Relaxed structures: GaB4As5

In GaB4As5, one Ga atom in 5 was replaced by Al, Si or Zn. All runs used one cell of 50 atoms, in which the atoms and the lattice relaxed.

GaB4As5 (Cm), relaxed in r2SCAN:
{"group": "Cm", "cell": {"a": 6.076, "b": 17.587, "c": 3.487, "beta": 125.02}, "sites": [["As", "2a", 0.3103, 0, 0.8103], ["As", "4b", 0.2355, 0.387, 0.7355], ["As", "4b", 0.2386, 0.2001, 0.7386], ["B", "4b", 0.0006, 0.3936, 0.0006], ["B", "4b", 0.4953, 0.2948, 0.9954], ["Ga", "2a", 0.4996, 0.5, 0.9996]]}

GaB4As5 (Cm), relaxed in PBEsol:
{"group": "Cm", "cell": {"a": 6.052, "b": 17.529, "c": 3.472, "beta": 125.0}, "sites": [["As", "2a", 0.3127, 0, 0.8128], ["As", "4b", 0.2348, 0.3864, 0.7348], ["As", "4b", 0.2382, 0.2, 0.7382], ["B", "4b", 0.0004, 0.3935, 0.0004], ["B", "4b", 0.4959, 0.2945, 0.996], ["Ga", "2a", 0.4985, 0.5, 0.9986]]}

Al substituting for Ga in GaB4As5 (Cm), 1 in 5, relaxed in r2SCAN:
50
Lattice="6.9737 0 -4.9788 5.2298 -8.8004 2.4888 -5.2298 -8.8004 -2.4888" pbc="T T T"
Al 1.744 -8.8 -7.465
As 0.008 -8.8 -5.91
As 3.48 -8.8 -5.911
B 3.487 -13.99 -5.003
B 3.489 -10.677 -4.972
B 6.973 -10.671 -4.977
B 3.489 -6.924 -4.972
B 6.973 -6.93 -4.977
B 3.487 -3.611 -5.003
As 5.23 -14.079 -3.791
As 8.717 -14.078 -3.791
As 1.744 -10.792 -3.804
As 5.231 -10.791 -3.805
As 8.718 -10.789 -3.808
As 1.744 -6.809 -3.804
As 5.231 -6.81 -3.805
As 8.718 -6.812 -3.808
As 5.23 -3.522 -3.791
As 8.717 -3.523 -3.791
B 1.746 -15.727 -2.491
B 5.228 -15.725 -2.482
B 1.743 -12.413 -2.512
B 5.231 -12.412 -2.513
Ga -1.751 -8.8 -2.49
Ga 1.741 -8.8 -2.493
Ga 5.231 -8.8 -2.493
Ga 8.727 -8.8 -2.492
B 1.743 -5.188 -2.512
B 5.231 -5.189 -2.513
B 1.746 -1.874 -2.491
B 5.228 -1.876 -2.482
As 0 -15.605 -1.321
As 3.485 -15.61 -1.316
As 0 -12.319 -1.301
As 3.486 -12.323 -1.303
As 6.974 -12.323 -1.304
As 0 -5.281 -1.301
As 3.486 -5.278 -1.303
As 6.974 -5.278 -1.304
As 0 -1.996 -1.321
As 3.485 -1.991 -1.316
As -0.003 -8.8 -0.947
As 3.486 -8.8 -0.947
As 6.978 -8.8 -0.95
B 0 -13.985 -0.024
B 3.486 -13.989 -0.023
B 3.485 -10.675 -0.002
B 3.485 -6.926 -0.002
B 0 -3.616 -0.024
B 3.486 -3.612 -0.023

Al substituting for Ga in GaB4As5 (Cm), 1 in 5, relaxed in PBEsol:
50
Lattice="6.9436 0 -4.9607 5.2072 -8.7718 2.4796 -5.2072 -8.7718 -2.4796" pbc="T T T"
As 0.01 -8.772 -5.873
As 3.464 -8.772 -5.876
B 3.472 -13.939 -4.982
B 3.474 -10.645 -4.955
B 6.943 -10.638 -4.96
B 3.474 -6.899 -4.955
B 6.943 -6.906 -4.96
B 3.472 -3.605 -4.982
As 5.207 -14.034 -3.78
As 8.679 -14.033 -3.779
As 1.736 -10.767 -3.793
As 5.209 -10.767 -3.794
As 8.68 -10.764 -3.797
As 1.736 -6.776 -3.793
As 5.209 -6.777 -3.794
As 8.68 -6.78 -3.797
As 5.207 -3.509 -3.78
As 8.679 -3.511 -3.779
B 1.738 -15.673 -2.483
B 5.205 -15.671 -2.474
B 1.736 -12.379 -2.5
B 5.208 -12.378 -2.501
Ga -1.746 -8.772 -2.486
Ga 1.734 -8.772 -2.489
Ga 5.208 -8.772 -2.49
Ga 8.693 -8.772 -2.487
B 1.736 -5.165 -2.5
B 5.208 -5.166 -2.501
B 1.738 -1.871 -2.483
B 5.205 -1.873 -2.474
As 0.001 -15.542 -1.321
As 3.47 -15.549 -1.314
As 0 -12.278 -1.298
As 3.471 -12.282 -1.301
As 6.944 -12.282 -1.302
As 0 -5.266 -1.298
As 3.471 -5.261 -1.301
As 6.944 -5.262 -1.302
As 0.001 -2.002 -1.321
As 3.47 -1.995 -1.314
As -0.004 -8.772 -0.933
As 3.472 -8.772 -0.93
As 6.948 -8.772 -0.936
B 0 -13.933 -0.021
B 3.471 -13.938 -0.02
B 3.47 -10.643 -0.003
B 3.47 -6.9 -0.003
B 0 -3.611 -0.021
B 3.471 -3.606 -0.02
Al 5.207 -8.772 2.475

Si substituting for Ga in GaB4As5 (Cm), 1 in 5, relaxed in r2SCAN:
50
Lattice="6.9546 0 -4.9569 5.2143 -8.8183 2.4761 -5.2143 -8.8183 -2.4761" pbc="T T T"
Si 1.743 -8.818 -7.42
As 0.009 -8.818 -5.919
As 3.473 -8.818 -5.917
B 3.477 -14.023 -4.975
B 3.466 -10.708 -4.963
B 6.951 -10.706 -4.958
B 3.466 -6.929 -4.963
B 6.951 -6.93 -4.958
B 3.477 -3.613 -4.975
As 5.215 -14.097 -3.772
As 8.695 -14.1 -3.773
As 1.74 -10.815 -3.788
As 5.213 -10.808 -3.794
As 8.685 -10.819 -3.789
As 1.74 -6.822 -3.788
As 5.213 -6.828 -3.794
As 8.685 -6.817 -3.789
As 5.215 -3.54 -3.772
As 8.695 -3.537 -3.773
B 1.745 -15.77 -2.464
B 5.231 -15.744 -2.49
B 1.739 -12.435 -2.501
B 5.211 -12.428 -2.503
Ga -1.721 -8.818 -2.511
Ga 1.726 -8.818 -2.486
Ga 5.224 -8.818 -2.487
Ga 8.677 -8.818 -2.516
B 1.739 -5.202 -2.501
B 5.211 -5.208 -2.503
B 1.745 -1.866 -2.464
B 5.231 -1.892 -2.49
As 0 -15.652 -1.287
As 3.488 -15.639 -1.317
As 0.001 -12.357 -1.299
As 3.482 -12.341 -1.29
As 6.947 -12.342 -1.288
As 0.001 -5.28 -1.299
As 3.482 -5.296 -1.29
As 6.947 -5.294 -1.288
As 0 -1.985 -1.287
As 3.488 -1.998 -1.317
As -0.012 -8.818 -0.924
As 3.475 -8.818 -0.937
As 6.967 -8.818 -0.926
B 0 -14.02 -0.01
B 3.483 -14.014 -0.028
B 3.469 -10.683 0.011
B 3.469 -6.954 0.011
B 0 -3.616 -0.01
B 3.483 -3.623 -0.028

Si substituting for Ga in GaB4As5 (Cm), 1 in 5, relaxed in PBEsol:
50
Lattice="6.9241 0 -4.938 5.1921 -8.7909 2.4677 -5.1921 -8.7909 -2.4677" pbc="T T T"
Si 1.736 -8.791 -7.393
As 0.003 -8.791 -5.884
As 3.464 -8.791 -5.882
B 3.461 -13.973 -4.953
B 3.461 -3.609 -4.953
B 3.452 -10.675 -4.946
B 3.452 -6.907 -4.946
As 5.192 -14.054 -3.76
As 8.657 -14.057 -3.761
As 1.731 -10.79 -3.778
As 5.19 -10.785 -3.783
As 8.647 -10.797 -3.778
As 1.731 -6.792 -3.778
As 5.19 -6.797 -3.783
As 8.647 -6.785 -3.778
As 5.192 -3.528 -3.76
As 8.657 -3.525 -3.761
B 1.735 -15.718 -2.454
B 5.207 -15.695 -2.482
B 1.732 -12.401 -2.489
B 5.188 -12.396 -2.491
Ga -1.711 -8.791 -2.509
Ga 1.717 -8.791 -2.481
Ga 5.204 -8.791 -2.482
Ga 8.638 -8.791 -2.514
B 1.732 -5.181 -2.489
B 5.188 -5.186 -2.491
B 1.735 -1.864 -2.454
B 5.207 -1.887 -2.482
As -0.001 -15.593 -1.286
As 3.473 -15.579 -1.315
As 0.001 -12.317 -1.296
As 3.466 -12.302 -1.287
As 6.916 -12.304 -1.285
As 0.001 -5.264 -1.296
As 3.466 -5.28 -1.287
As 6.916 -5.278 -1.285
As -0.001 -1.989 -1.286
As 3.473 -2.003 -1.315
As -0.012 -8.791 -0.906
As 3.461 -8.791 -0.921
As 6.939 -8.791 -0.908
B 0 -13.971 -0.009
B 3.467 -13.964 -0.025
B -0.004 -10.676 -0.002
B 3.455 -10.652 0.011
B -0.004 -6.906 -0.002
B 3.455 -6.93 0.011
B 0 -3.611 -0.009
B 3.467 -3.618 -0.025

Zn substituting for Ga in GaB4As5 (Cm), 1 in 5, spin-polarized, relaxed in r2SCAN:
50
Lattice="6.8997 0 -4.9984 5.1754 -8.8053 2.5002 -5.1754 -8.8053 -2.5002" pbc="T T T"
As 0.07 -8.805 -5.911
As 3.379 -8.805 -5.908
B 3.45 -13.993 -5.028
B 3.445 -10.676 -4.988
B 6.896 -10.677 -4.998
B 3.445 -6.934 -4.988
B 6.896 -6.933 -4.998
B 3.45 -3.617 -5.028
As 5.177 -14.094 -3.807
As 8.621 -14.091 -3.804
As 1.722 -10.807 -3.804
As 5.175 -10.803 -3.812
As 8.634 -10.799 -3.823
As 1.722 -6.803 -3.804
As 5.175 -6.808 -3.812
As 8.634 -6.811 -3.823
As 5.177 -3.516 -3.807
As 8.621 -3.519 -3.804
B 1.719 -15.723 -2.507
B 5.172 -15.742 -2.488
B 1.724 -12.428 -2.519
B 5.175 -12.428 -2.525
Ga -1.797 -8.805 -2.516
Ga 1.715 -8.805 -2.51
Ga 5.193 -8.805 -2.513
Ga 8.691 -8.805 -2.516
B 1.724 -5.183 -2.519
B 5.175 -5.183 -2.525
B 1.719 -1.888 -2.507
B 5.172 -1.869 -2.488
As 0.003 -15.623 -1.319
As 3.441 -15.614 -1.317
As -0.001 -12.329 -1.3
As 3.449 -12.336 -1.307
As 6.902 -12.331 -1.312
As -0.001 -5.281 -1.3
As 3.449 -5.274 -1.307
As 6.902 -5.28 -1.312
As 0.003 -1.987 -1.319
As 3.441 -1.996 -1.317
As -0.036 -8.805 -0.938
As 3.456 -8.805 -0.93
As 6.938 -8.805 -0.934
B 0 -13.999 -0.035
B 3.449 -14 -0.019
B 3.462 -10.695 -0.006
B 3.462 -6.916 -0.006
B 0 -3.612 -0.035
B 3.449 -3.611 -0.019
Zn 5.175 -8.805 2.408

Zn substituting for Ga in GaB4As5 (Cm), 1 in 5, spin-polarized, relaxed in PBEsol:
50
Lattice="6.8653 0 -4.9817 5.1498 -8.7774 2.4922 -5.1498 -8.7774 -2.4922" pbc="T T T"
As 0.077 -8.777 -5.881
As 3.355 -8.777 -5.878
B 3.433 -13.943 -5.009
B 3.428 -10.645 -4.974
B 3.428 -6.909 -4.974
B 3.433 -3.612 -5.009
As 5.151 -14.051 -3.796
As 8.578 -14.048 -3.793
As 1.713 -10.785 -3.795
As 5.149 -10.779 -3.803
As 8.591 -10.775 -3.813
As 1.713 -6.77 -3.795
As 5.149 -6.776 -3.803
As 8.591 -6.78 -3.813
As 5.151 -3.504 -3.796
As 8.578 -3.507 -3.793
B 1.711 -15.671 -2.5
B 5.146 -15.689 -2.481
B 1.715 -12.396 -2.508
B 5.149 -12.395 -2.515
Ga -1.792 -8.777 -2.513
Ga 1.707 -8.777 -2.509
Ga 5.168 -8.777 -2.511
Ga 8.651 -8.777 -2.512
B 1.715 -5.159 -2.508
B 5.149 -5.16 -2.515
B 1.711 -1.884 -2.5
B 5.146 -1.866 -2.481
As 0.003 -15.567 -1.315
As 3.424 -15.555 -1.315
As -0.001 -12.29 -1.297
As 3.432 -12.297 -1.304
As 6.868 -12.291 -1.309
As -0.001 -5.265 -1.297
As 3.432 -5.258 -1.304
As 6.868 -5.264 -1.309
As 0.003 -1.988 -1.315
As 3.424 -2 -1.315
As -0.036 -8.777 -0.923
As 3.439 -8.777 -0.912
As 6.905 -8.777 -0.917
B 0 -13.949 -0.032
B 3.432 -13.949 -0.017
B 3.444 -10.663 -0.007
B -0.003 -10.646 -0.001
B -0.003 -6.909 -0.001
B 3.444 -6.891 -0.007
B 0 -3.606 -0.032
B 3.432 -3.606 -0.017
Zn 5.15 -8.777 2.393
